Relaxed structures: HfSeS

In HfSeS, one Hf atom in 8 (site 1 of 2) was replaced by Al or Ga. All runs used one cell of 24 atoms, in which the atoms and the lattice relaxed.

HfSeS (P3m1), relaxed in r2SCAN+D3(BJ) (VASP):
{"group": "P3m1", "cell": {"a": 3.687, "c": 12.188}, "sites": [["Hf", "1a", 0, 0, 0.3862], ["Hf", "1b", "1/3", "2/3", 0.8637], ["S", "1a", 0, 0, 0.7508], ["S", "1c", "2/3", "1/3", 0.4993], ["Se", "1b", "1/3", "2/3", 0.2551], ["Se", "1c", "2/3", "1/3", 0.995]]}

Al substituting for Hf (site 1 of 2) in HfSeS (P3m1), 1 in 8, spin-polarized, relaxed in r2SCAN+D3(BJ) (VASP):
{"group": "P3m1", "cell": {"a": 7.331, "c": 12.011}, "sites": [["Al", "1a", 0, 0, 0.6175], ["Hf", "1c", "2/3", "1/3", 0.1365], ["Hf", "3d", 0.1667, 0.3334, 0.1365], ["Hf", "3d", 0.5002, 0.0004, 0.6114], ["S", "1a", 0, 0, 0.2518], ["S", "1b", "1/3", "2/3", 0.4966], ["S", "3d", 0.3196, 0.1598, 0.5033], ["S", "3d", 0.5001, 0.0002, 0.2517], ["Se", "1b", "1/3", "2/3", 0.0024], ["Se", "1c", "2/3", "1/3", 0.7467], ["Se", "3d", 0.1638, 0.3277, 0.7439], ["Se", "3d", 0.3332, 0.1666, 0.0027]]}

Al substituting for Hf (site 1 of 2) in HfSeS (P3m1), 1 in 8, spin-polarized, relaxed in PBE+D3(BJ) (GPAW):
{"group": "P3m1", "cell": {"a": 7.273, "c": 11.923}, "sites": [["Al", "1a", 0, 0, 0.6178], ["Hf", "1c", "2/3", "1/3", 0.1379], ["Hf", "3d", 0.1667, 0.3334, 0.1378], ["Hf", "3d", 0.5003, 0.0006, 0.6095], ["S", "1a", 0, 0, 0.2559], ["S", "1b", "1/3", "2/3", 0.4916], ["S", "3d", 0.318, 0.159, 0.4993], ["S", "3d", 0.5, 0.0001, 0.2561], ["Se", "1b", "1/3", "2/3", 0.9986], ["Se", "1c", "2/3", "1/3", 0.75], ["Se", "3d", 0.1645, 0.329, 0.7478], ["Se", "3d", 0.3335, 0.1667, 0.9989]]}

Ga substituting for Hf (site 1 of 2) in HfSeS (P3m1), 1 in 8, spin-polarized, relaxed in r2SCAN+D3(BJ) (VASP):
{"group": "P3m1", "cell": {"a": 7.317, "c": 12.244}, "sites": [["Ga", "1a", 0, 0, 0.6275], ["Hf", "1c", "2/3", "1/3", 0.1375], ["Hf", "3d", 0.1666, 0.3332, 0.1377], ["Hf", "3d", 0.5013, 0.0026, 0.606], ["S", "1a", 0, 0, 0.2509], ["S", "1b", "1/3", "2/3", 0.4947], ["S", "3d", 0.3204, 0.1602, 0.5028], ["S", "3d", 0.5001, 0.0002, 0.2509], ["Se", "1b", "1/3", "2/3", 0.0055], ["Se", "1c", "2/3", "1/3", 0.7422], ["Se", "3d", 0.1698, 0.3396, 0.7444], ["Se", "3d", 0.3334, 0.1667, 0.0054]]}

Ga substituting for Hf (site 1 of 2) in HfSeS (P3m1), 1 in 8, spin-polarized, relaxed in PBE+D3(BJ) (GPAW):
{"group": "P3m1", "cell": {"a": 7.293, "c": 11.953}, "sites": [["Ga", "1a", 0, 0, 0.6319], ["Hf", "1c", "2/3", "1/3", 0.1374], ["Hf", "3d", 0.1666, 0.3332, 0.1379], ["Hf", "3d", 0.5014, 0.0029, 0.6052], ["S", "1a", 0, 0, 0.2555], ["S", "1b", "1/3", "2/3", 0.4896], ["S", "3d", 0.3186, 0.1593, 0.4987], ["S", "3d", 0.5002, 0.0004, 0.2553], ["Se", "1b", "1/3", "2/3", 0.9999], ["Se", "1c", "2/3", "1/3", 0.747], ["Se", "3d", 0.171, 0.3421, 0.7495], ["Se", "3d", 0.3332, 0.1666, 0.9996]]}
